Relaxed structures: CrGaO3

One point defect at a time was put into CrGaO3: O vacancy; Cr vacancy; Ga-on-Cr antisite. The perfect cell has 40 atoms. Its lattice was held, and the atoms relaxed.

CrGaO3 (R3c), spin-polarized, relaxed in r2SCAN (VASP):
{"group": "R3c", "cell": {"a": 5.006, "c": 13.498}, "sites": [["Cr", "6a", 0, 0, 0.3497], ["Ga", "6a", 0, 0, 0.1446], ["O", "18b", 0.0003, 0.3031, 0.7519]]}

CrGaO3 (R3c), spin-polarized, relaxed in PBEsol (VASP):
{"group": "R3c", "cell": {"a": 4.996, "c": 13.417}, "sites": [["Cr", "6a", 0, 0, 0.1501], ["Ga", "6a", 0, 0, 0.3565], ["O", "18b", 0.003, 0.3041, 0.2478]]}

A neutral O vacancy in CrGaO3 (R3c), 40-atom cell, spin-polarized, relaxed in r2SCAN (VASP):
39
Lattice="-5.0059 2.8901 -4.4995 5.0059 2.8901 -4.4995 0 -5.7803 -4.4995" pbc="T T T"
Ga -0.001 0.013 -11.553
O 0.763 -1.301 -10.094
O -1.532 0.009 -10.087
O 0.747 1.323 -10.106
Ga -2.521 -1.443 -9.302
Ga 2.509 -1.429 -9.295
Ga 0.001 2.908 -9.293
Cr -0.004 0.01 -8.777
O -3.259 -2.748 -7.862
O -3.258 -0.112 -7.866
O 1.514 2.892 -7.85
O 1.716 -2.741 -7.818
O -0.96 -1.434 -7.812
O 3.995 -1.433 -7.849
O 1.728 -0.125 -7.83
O -0.755 1.584 -7.84
O -0.762 4.214 -7.837
Ga -0.039 -2.953 -7.1
Ga -2.494 1.451 -7.031
Ga 2.489 1.459 -7.026
Cr -2.508 -1.427 -6.531
Cr 2.475 -1.43 -6.505
Cr 0.003 2.893 -6.519
O 0.75 -4.145 -5.614
O -1.509 -2.851 -5.593
O -1.709 0.119 -5.6
O 3.247 0.13 -5.569
O -4.007 1.446 -5.602
O 0.985 1.437 -5.59
O -1.734 2.77 -5.584
O 3.255 2.769 -5.581
Ga 0.145 -0.246 -5.011
Cr -0.009 -2.847 -4.272
Cr -2.471 1.425 -4.281
Cr 2.485 1.449 -4.259
O -0.775 -1.338 -3.298
O 1.522 -0.007 -3.342
O -0.782 1.294 -3.334
Cr -0.008 0 -2.062

A neutral O vacancy in CrGaO3 (R3c), 40-atom cell, spin-polarized, relaxed in PBEsol (VASP):
39
Lattice="-4.9963 2.8846 -4.4724 4.9963 2.8846 -4.4724 0 -5.7692 -4.4724" pbc="T T T"
Ga -0.001 0.014 -11.5
O 0.746 -1.303 -10.031
O -1.529 0.025 -10.022
O 0.755 1.312 -10.043
Ga -2.516 -1.441 -9.259
Ga 2.501 -1.43 -9.255
Ga 0.002 2.904 -9.252
Cr -0.006 0.011 -8.722
O -3.238 -2.749 -7.811
O 1.728 -2.742 -7.771
O -0.958 -1.415 -7.757
O 3.985 -1.412 -7.8
O -3.266 -0.12 -7.816
O 1.711 -0.134 -7.779
O -0.741 1.575 -7.788
O 1.512 2.9 -7.801
O -0.772 4.197 -7.786
Ga -0.034 -2.94 -7.061
Ga -2.49 1.447 -6.999
Ga 2.484 1.455 -6.996
Cr -2.503 -1.424 -6.488
Cr 2.463 -1.428 -6.461
Cr 0.004 2.886 -6.477
O 0.734 -4.145 -5.574
O -1.508 -2.83 -5.552
O -1.717 0.113 -5.56
O 0.986 1.449 -5.553
O -3.996 1.458 -5.565
O 3.225 0.121 -5.529
O -1.717 2.756 -5.545
O 3.261 2.754 -5.544
Ga 0.157 -0.26 -5.008
Cr -2.461 1.422 -4.251
Cr -0.01 -2.842 -4.242
Cr 2.478 1.445 -4.232
O -0.759 -1.342 -3.271
O 1.515 0.005 -3.321
O -0.786 1.288 -3.309
Cr -0.007 0.001 -2.05

A neutral Cr vacancy in CrGaO3 (R3c), 40-atom cell, spin-polarized, relaxed in r2SCAN (VASP):
{"group": "R3", "cell": {"a": 10.012, "c": 13.498}, "sites": [["Cr", "3a", 0, 0, 0.1483], ["Cr", "9b", 0.0024, 0.5005, 0.6499], ["Cr", "9b", 0.1613, 0.8267, 0.4824], ["Ga", "3a", 0, 0, 0.3558], ["Ga", "3a", 0, 0, 0.845], ["Ga", "9b", 0.0137, 0.5044, 0.3536], ["Ga", "9b", 0.1678, 0.3371, 0.1921], ["O", "9b", 0.0019, 0.3517, 0.2502], ["O", "9b", 0.0128, 0.1823, 0.0807], ["O", "9b", 0.0135, 0.6772, 0.079], ["O", "9b", 0.0238, 0.8273, 0.5784], ["O", "9b", 0.1519, 0.1513, 0.2475], ["O", "9b", 0.165, 0.6754, 0.5781], ["O", "9b", 0.1651, 0.4851, 0.0824], ["O", "9b", 0.1676, 0.0088, 0.7591]]}

A neutral Cr vacancy in CrGaO3 (R3c), 40-atom cell, spin-polarized, relaxed in PBEsol (VASP):
{"group": "R3", "cell": {"a": 9.993, "c": 13.417}, "sites": [["Cr", "3a", 0, 0, 0.1476], ["Cr", "9b", 0.0013, 0.504, 0.1525], ["Cr", "9b", 0.0053, 0.5022, 0.6498], ["Ga", "3a", 0, 0, 0.3573], ["Ga", "3a", 0, 0, 0.8396], ["Ga", "9b", 0.0198, 0.5092, 0.3568], ["Ga", "9b", 0.1668, 0.8325, 0.1928], ["O", "9b", 0.0124, 0.1796, 0.0799], ["O", "9b", 0.0157, 0.6798, 0.0792], ["O", "9b", 0.0165, 0.3336, 0.5835], ["O", "9b", 0.0212, 0.8257, 0.5782], ["O", "9b", 0.1533, 0.1482, 0.2475], ["O", "9b", 0.1625, 0.4833, 0.0822], ["O", "9b", 0.1629, 0.6729, 0.577], ["O", "9b", 0.1682, 0.0133, 0.7557]]}

A neutral Ga-on-Cr antisite in CrGaO3 (R3c), 40-atom cell, spin-polarized, relaxed in r2SCAN (VASP):
{"group": "R3", "cell": {"a": 10.012, "c": 13.498}, "sites": [["Cr", "3a", 0, 0, 0.1504], ["Cr", "9b", 0.0003, 0.5004, 0.6503], ["Cr", "9b", 0.1666, 0.3339, 0.4838], ["Ga", "3a", 0, 0, 0.3554], ["Ga", "3a", 0, 0, 0.6451], ["Ga", "3a", 0, 0, 0.8538], ["Ga", "9b", 0.0003, 0.4997, 0.3562], ["Ga", "9b", 0.0004, 0.5001, 0.8553], ["O", "9b", 0.0001, 0.8485, 0.2483], ["O", "9b", 0.0002, 0.3484, 0.2483], ["O", "9b", 0.0002, 0.6518, 0.7484], ["O", "9b", 0.0147, 0.8338, 0.5816], ["O", "9b", 0.0154, 0.1819, 0.0817], ["O", "9b", 0.1516, 0.0004, 0.7479], ["O", "9b", 0.1669, 0.4848, 0.0816], ["O", "9b", 0.1672, 0.6824, 0.5817]]}

A neutral Ga-on-Cr antisite in CrGaO3 (R3c), 40-atom cell, spin-polarized, relaxed in PBEsol (VASP):
{"group": "R3", "cell": {"a": 9.993, "c": 13.417}, "sites": [["Cr", "3a", 0, 0, 0.1502], ["Cr", "9b", 0.0002, 0.5004, 0.6501], ["Cr", "9b", 0.1666, 0.334, 0.4837], ["Ga", "3a", 0, 0, 0.3565], ["Ga", "3a", 0, 0, 0.6446], ["Ga", "3a", 0, 0, 0.8548], ["Ga", "9b", 0, 0.4997, 0.3573], ["Ga", "9b", 0.0007, 0.5002, 0.8563], ["O", "9b", 0.0155, 0.8342, 0.581], ["O", "9b", 0.0158, 0.681, 0.0814], ["O", "9b", 0.016, 0.3348, 0.5814], ["O", "9b", 0.0165, 0.1813, 0.0814], ["O", "9b", 0.1521, 0.1505, 0.2479], ["O", "9b", 0.1527, 0.0017, 0.748], ["O", "9b", 0.1652, 0.4838, 0.0813], ["O", "9b", 0.1656, 0.6818, 0.5815]]}
